Relaxed structures: Ba5Bi3O

One point defect at a time was put into Ba5Bi3O: O vacancy; Ba vacancy (12-fold site). The perfect cell has 36 atoms. Its lattice was held, and the atoms relaxed.

Ba5Bi3O (Fmmm), relaxed in r2SCAN:
{"group": "Fmmm", "cell": {"a": 13.232, "b": 13.232, "c": 16.124}, "sites": [["Ba", "8e", 0.25, 0.25, 0], ["Ba", "16m", 0, 0.1512, 0.157], ["Ba", "16n", 0.1479, 0, 0.3497], ["Bi", "8f", 0.25, 0.25, 0.25], ["Bi", "8g", 0.1272, 0, 0], ["Bi", "8h", 0, 0.149, 0.5], ["O", "8i", 0, 0, 0.2536]]}

Ba5Bi3O (Fmmm), relaxed in PBEsol:
{"group": "Fmmm", "cell": {"a": 12.999, "b": 12.999, "c": 15.888}, "sites": [["Ba", "8e", 0.25, 0.25, 0], ["Ba", "16m", 0, 0.1526, 0.1568], ["Ba", "16n", 0.1503, 0, 0.3484], ["Bi", "8f", 0.25, 0.25, 0.25], ["Bi", "8g", 0.1278, 0, 0], ["Bi", "8h", 0, 0.1441, 0.5], ["O", "8i", 0, 0, 0.2527]]}

Ba5Bi3O (Fmmm), relaxed in r2SCAN+D3(BJ):
{"group": "Fmmm", "cell": {"a": 13.137, "b": 13.137, "c": 16.005}, "sites": [["Ba", "8e", 0.25, 0.25, 0], ["Ba", "16m", 0, 0.1523, 0.1572], ["Ba", "16n", 0.1492, 0, 0.3496], ["Bi", "8f", 0.25, 0.25, 0.25], ["Bi", "8g", 0.1271, 0, 0], ["Bi", "8h", 0, 0.148, 0.5], ["O", "8i", 0, 0, 0.2536]]}

A neutral O vacancy in Ba5Bi3O (Fmmm), 36-atom cell, relaxed in r2SCAN:
{"group": "Amm2", "cell": {"a": 13.232, "b": 13.232, "c": 16.124}, "sites": [["Ba", "4c", 0.1461, 0, 0.6], ["Ba", "4c", 0.1583, 0, 0.8857], ["Ba", "4c", 0.349, 0, 0.4063], ["Ba", "4c", 0.3491, 0, 0.0932], ["Ba", "4d", 0, 0.1477, 0.4025], ["Ba", "4d", 0, 0.1602, 0.1125], ["Ba", "4e", 0.5, 0.1477, 0.8999], ["Ba", "4e", 0.5, 0.1485, 0.5998], ["Ba", "8f", 0.2508, 0.2478, 0.2503], ["Bi", "4c", 0.1469, 0, 0.2475], ["Bi", "4c", 0.3511, 0, 0.7488], ["Bi", "4d", 0, 0.1512, 0.7527], ["Bi", "4e", 0.5, 0.1325, 0.2507], ["Bi", "8f", 0.2458, 0.2456, 0.9996], ["O", "2a", 0, 0, 0.5014], ["O", "2b", 0.5, 0, 0.5032], ["O", "2b", 0.5, 0, 0.9962]]}

A neutral O vacancy in Ba5Bi3O (Fmmm), 36-atom cell, relaxed in PBEsol:
{"group": "Amm2", "cell": {"a": 12.999, "b": 12.999, "c": 15.888}, "sites": [["Ba", "4c", 0.1487, 0, 0.5991], ["Ba", "4c", 0.1593, 0, 0.8883], ["Ba", "4c", 0.3476, 0, 0.0936], ["Ba", "4c", 0.3478, 0, 0.4058], ["Ba", "4d", 0, 0.1502, 0.4038], ["Ba", "4d", 0, 0.1624, 0.1087], ["Ba", "4e", 0.5, 0.1503, 0.9015], ["Ba", "4e", 0.5, 0.1505, 0.5989], ["Ba", "8f", 0.251, 0.2486, 0.2502], ["Bi", "4c", 0.1402, 0, 0.2473], ["Bi", "4c", 0.355, 0, 0.7499], ["Bi", "4d", 0, 0.1482, 0.7521], ["Bi", "4e", 0.5, 0.1327, 0.2504], ["Bi", "8f", 0.2463, 0.2465, 0.9997], ["O", "2a", 0, 0, 0.5015], ["O", "2b", 0.5, 0, 0.5022], ["O", "2b", 0.5, 0, 0.9976]]}

A neutral O vacancy in Ba5Bi3O (Fmmm), 36-atom cell, relaxed in r2SCAN+D3(BJ):
{"group": "Amm2", "cell": {"a": 13.137, "b": 13.137, "c": 16.005}, "sites": [["Ba", "4c", 0.1472, 0, 0.5998], ["Ba", "4c", 0.1584, 0, 0.887], ["Ba", "4c", 0.3474, 0, 0.407], ["Ba", "4c", 0.3477, 0, 0.0926], ["Ba", "4d", 0, 0.1483, 0.4022], ["Ba", "4d", 0, 0.1602, 0.1114], ["Ba", "4e", 0.5, 0.1492, 0.9001], ["Ba", "4e", 0.5, 0.1498, 0.5997], ["Ba", "8f", 0.2507, 0.2477, 0.2503], ["Bi", "4c", 0.1472, 0, 0.2473], ["Bi", "4c", 0.3519, 0, 0.7493], ["Bi", "4d", 0, 0.1506, 0.7524], ["Bi", "4e", 0.5, 0.1303, 0.2507], ["Bi", "8f", 0.2461, 0.2459, 0.9996], ["O", "2a", 0, 0, 0.5013], ["O", "2b", 0.5, 0, 0.5037], ["O", "2b", 0.5, 0, 0.9959]]}

A neutral Ba vacancy (12-fold site) in Ba5Bi3O (Fmmm), 36-atom cell, relaxed in r2SCAN:
35
Lattice="-4.6781 4.6781 8.0618 4.6781 -4.6781 8.0618 9.3562 9.3562 0" pbc="T T T"
Ba 4.614 4.729 0.219
Ba 3.312 1.396 2.4
Ba 6.143 7.954 2.572
Bi 9.369 9.333 3.998
Bi 4.832 4.622 4.075
O 9.371 4.693 4.071
O -0.298 4.381 4.397
Ba 3.124 7.802 5.31
Ba 3.255 -1.423 5.434
Ba 6.107 1.429 5.475
Ba 7.924 6.089 5.522
Ba 6.131 10.81 5.508
Ba 1.437 3.35 5.623
Bi 5.774 -1.143 7.993
Bi 3.535 1.096 7.993
Bi 5.777 8.189 7.966
Ba 9.304 9.393 8.046
Bi 3.511 10.455 7.966
Ba 4.715 13.982 8.046
Bi -1.41 3.268 8.117
Bi 8.311 3.633 8.117
Bi 10.528 5.85 8.07
Bi 1.452 6.13 8.061
Ba 4.729 4.614 8.281
Ba 1.396 3.312 10.461
Ba 6.08 10.759 10.545
Ba 3.341 -1.337 10.627
Ba 7.954 6.143 10.634
Ba 3.258 7.936 10.572
O 0.009 4.687 12.015
O 9.368 4.69 12.036
Bi 4.622 4.832 12.137
Bi 9.333 9.369 12.06
Ba 6.089 7.924 13.584
Ba 3.35 1.437 13.685

A neutral Ba vacancy (12-fold site) in Ba5Bi3O (Fmmm), 36-atom cell, relaxed in PBEsol:
35
Lattice="-4.5959 4.5959 7.9441 4.5959 -4.5959 7.9441 9.1918 9.1918 0" pbc="T T T"
Ba 4.499 4.68 0.233
Ba 3.225 1.409 2.415
Ba 6.058 7.802 2.522
Bi 0.022 -0.01 3.938
Bi 4.733 4.543 4.016
O 9.207 4.611 3.979
O -0.316 4.28 4.323
Ba 3.083 7.679 5.254
Ba 3.18 -1.416 5.359
Ba 6.016 1.42 5.41
Ba 7.772 6 5.442
Ba 6.023 10.619 5.445
Ba 1.441 3.262 5.489
Bi 5.674 -1.142 7.876
Bi 3.454 1.079 7.876
Bi 10.356 5.76 7.947
Bi 1.346 5.942 7.941
Bi 5.726 7.987 7.862
Ba 9.154 9.209 7.921
Bi 3.391 10.322 7.862
Ba 4.613 13.75 7.921
Bi -1.289 3.307 7.995
Bi 8.17 3.574 7.992
Ba 4.68 4.499 8.177
Ba 1.409 3.225 10.359
Ba 3.197 7.793 10.402
Ba 5.98 10.576 10.374
Ba 3.244 -1.352 10.453
Ba 7.802 6.058 10.466
Bi -0.01 0.022 11.882
O 0.014 4.61 11.858
O 9.209 4.613 11.879
Bi 4.543 4.733 11.96
Ba 3.262 1.441 13.433
Ba 6 7.772 13.386

A neutral Ba vacancy (12-fold site) in Ba5Bi3O (Fmmm), 36-atom cell, relaxed in r2SCAN+D3(BJ):
35
Lattice="-4.6446 4.6446 8.0026 4.6446 -4.6446 8.0026 9.2893 9.2893 0" pbc="T T T"
Ba 4.575 4.697 0.219
Ba 3.279 1.4 2.389
Ba 6.11 7.883 2.55
Bi 4.786 4.591 4.045
O 9.303 4.659 4.045
Bi 9.306 9.269 3.971
O -0.298 4.347 4.352
Ba 3.092 7.736 5.256
Ba 3.224 -1.421 5.401
Ba 6.076 1.431 5.446
Ba 7.857 6.059 5.487
Ba 6.098 10.743 5.462
Ba 1.441 3.319 5.568
Bi 5.738 -1.135 7.947
Bi 3.51 1.093 7.947
Bi 5.74 8.126 7.906
Bi 3.481 10.384 7.906
Bi 10.453 5.809 8.011
Bi 1.433 6.078 7.997
Ba 9.242 9.327 7.984
Ba 4.683 13.887 7.984
Bi -1.386 3.258 8.054
Bi 8.242 3.598 8.06
Ba 4.697 4.575 8.222
Ba 1.4 3.279 10.391
Ba 3.296 -1.349 10.542
Ba 3.227 7.872 10.497
Ba 6.046 10.69 10.47
Ba 7.883 6.11 10.552
O 0.012 4.657 11.936
O 9.304 4.659 11.943
Bi 4.591 4.786 12.047
Bi 9.269 9.306 11.974
Ba 6.059 7.857 13.489
Ba 3.319 1.441 13.57
